Relaxed structures: PbZrO3

In PbZrO3, every Zr atom was replaced by Ti, Sn or Hf. Each began in the structure of PbZrO3, and the atoms and the lattice relaxed within its symmetry.

PbZrO3 (Pm-3m), unstable to distortion according to a learned potential, relaxed in PBEsol (GPAW):
{"group": "Pm-3m", "cell": {"a": 4.134}, "sites": [["O", "3d", 0, 0, 0.5], ["Pb", "1b", 0.5, 0.5, 0.5], ["Zr", "1a", 0, 0, 0]]}

PbZrO3 (Pm-3m), unstable to distortion according to a learned potential, relaxed in revTPSS (VASP):
{"group": "Pm-3m", "cell": {"a": 4.167}, "sites": [["O", "3d", 0, 0, 0.5], ["Pb", "1b", 0.5, 0.5, 0.5], ["Zr", "1a", 0, 0, 0]]}

PbTiO3 (Pm-3m), unstable to distortion according to a learned potential, relaxed in PBEsol (GPAW):
{"group": "Pm-3m", "cell": {"a": 3.923}, "sites": [["O", "3d", 0, 0, 0.5], ["Pb", "1b", 0.5, 0.5, 0.5], ["Ti", "1a", 0, 0, 0]]}

PbTiO3 (Pm-3m), unstable to distortion according to a learned potential, relaxed in revTPSS (VASP):
{"group": "Pm-3m", "cell": {"a": 3.95}, "sites": [["O", "3d", 0, 0, 0.5], ["Pb", "1b", 0.5, 0.5, 0.5], ["Ti", "1a", 0, 0, 0]]}

PbTiO3 (Pm-3m), unstable to distortion according to a learned potential, relaxed in PBE (CP2K):
{"group": "Pm-3m", "cell": {"a": 3.977}, "sites": [["O", "3d", 0, 0, 0.5], ["Pb", "1b", 0.5, 0.5, 0.5], ["Ti", "1a", 0, 0, 0]]}

PbSnO3 (Pm-3m), unstable to distortion according to a learned potential, relaxed in PBEsol (GPAW):
{"group": "Pm-3m", "cell": {"a": 4.067}, "sites": [["O", "3d", 0, 0, 0.5], ["Pb", "1b", 0.5, 0.5, 0.5], ["Sn", "1a", 0, 0, 0]]}

PbSnO3 (Pm-3m), unstable to distortion according to a learned potential, relaxed in PBE (CP2K):
{"group": "Pm-3m", "cell": {"a": 4.15}, "sites": [["O", "3d", 0, 0, 0.5], ["Pb", "1b", 0.5, 0.5, 0.5], ["Sn", "1a", 0, 0, 0]]}

PbHfO3 (Pm-3m), unstable to distortion according to a learned potential, relaxed in PBEsol (GPAW):
{"group": "Pm-3m", "cell": {"a": 4.125}, "sites": [["Hf", "1a", 0, 0, 0], ["O", "3d", 0, 0, 0.5], ["Pb", "1b", 0.5, 0.5, 0.5]]}

PbHfO3 (Pm-3m), unstable to distortion according to a learned potential, relaxed in revTPSS (VASP):
{"group": "Pm-3m", "cell": {"a": 4.128}, "sites": [["Hf", "1a", 0, 0, 0], ["O", "3d", 0, 0, 0.5], ["Pb", "1b", 0.5, 0.5, 0.5]]}

PbTiO3 (Pm-3m), held on the lattice of PbZrO3, relaxed in PBEsol (GPAW):
{"group": "Pm-3m", "cell": {"a": 4.134}, "sites": [["O", "3d", 0, 0, 0.5], ["Pb", "1b", 0.5, 0.5, 0.5], ["Ti", "1a", 0, 0, 0]]}

PbTiO3 (Pm-3m), held on the lattice of PbZrO3, relaxed in revTPSS (VASP):
{"group": "Pm-3m", "cell": {"a": 4.167}, "sites": [["O", "3d", 0, 0, 0.5], ["Pb", "1b", 0.5, 0.5, 0.5], ["Ti", "1a", 0, 0, 0]]}

PbTiO3 (Pm-3m), held on the lattice of PbZrO3, relaxed in PBE (CP2K):
{"group": "Pm-3m", "cell": {"a": 4.2}, "sites": [["O", "3d", 0, 0, 0.5], ["Pb", "1b", 0.5, 0.5, 0.5], ["Ti", "1a", 0, 0, 0]]}
